Crystal record: NdNiGe3 (Cmmm)

The starting structure is Materials Project mp-1079171.

Method
VASP relaxed the atoms and the lattice in PBE, with PBE PAW potentials (Ni_pv, Ge_d, Nd_3), a 520 eV cutoff, Gaussian smearing of 0.1 eV and 6×6×6 k-points along the computed cell's own vectors. The spins are collinear and spin–orbit coupling is left out, so no moment has an orbital part. An atom's moment is the part within a sphere round it, so the atoms' moments needn't add up to the cell's.

Computing times, on virtual CPUs of a shared server
Method | k-points | Work | Runs | Total CPU time
PBE (VASP) | 6×6×6 | 1 cell of 10 atoms, relaxed | 7 | 6 h
A total includes any relaxation, mostly from another method's geometry, and further runs for band edges, spin states, other properties or references, whose cells and meshes can differ.

The 4f electrons of Nd are frozen in the core, as in Nd³⁺, so no computed moment includes theirs. By Hund's rules the free ion has 3.27 μB, from spin and orbit together, and a crystal's field can lower that. The PBE formation energy is against the pure elements, each relaxed by the same method, and has no fitted corrections. In a test on known compounds, such values lay typically 0.05 eV per atom from measured enthalpies, and over 0.18 in one case of ten. It doesn't show whether the crystal is stable against other compounds.

Structure
The crystal is orthorhombic (Cmmm). Its 10-atom cell in POSCAR format:
NdNiGe3
1.0
4.1542 0 0
0 0 4.1855
2.0771 -10.9564 0
Ni Ge Nd
2 6 2
Direct
0.109 0 0.782
0.891 0 0.218
0.057 0.5 0.886
0.943 0.5 0.114
0.4431 0 0.1138
0.5569 0 0.8862
0.2159 0 0.5683
0.7841 0 0.4317
0.3313 0.5 0.3375
0.6687 0.5 0.6625

Spin moments in μB, without the 4f electrons of Nd, in the same order of atoms:
PBE: 0.00 0.00 0.00 0.00 0.00 0.00 0.00 0.00 0.00 0.00

Results
Net spin moment of the 10-atom cell, without the 4f electrons of Nd: PBE gives 0.00 μB
Formation energy: PBE gives −0.599 eV/atom
Volume: PBE gives 19.05 Å³ per atom

In PBE the state given has no atom with a moment of 0.1 μB or more, and no gap or one of under 0.1 eV. Its spins started with sizes of 1.5 μB on Ni. The crystal was first relaxed from a start with parallel spins, and two other patterns of signs were then tried at that geometry. Both ended with much the same moments as the first. An order that wasn't tried may lie lower. The relaxation kept the symmetry of the atoms and their starting spins. Any distortions of under 0.02 Å were then averaged out.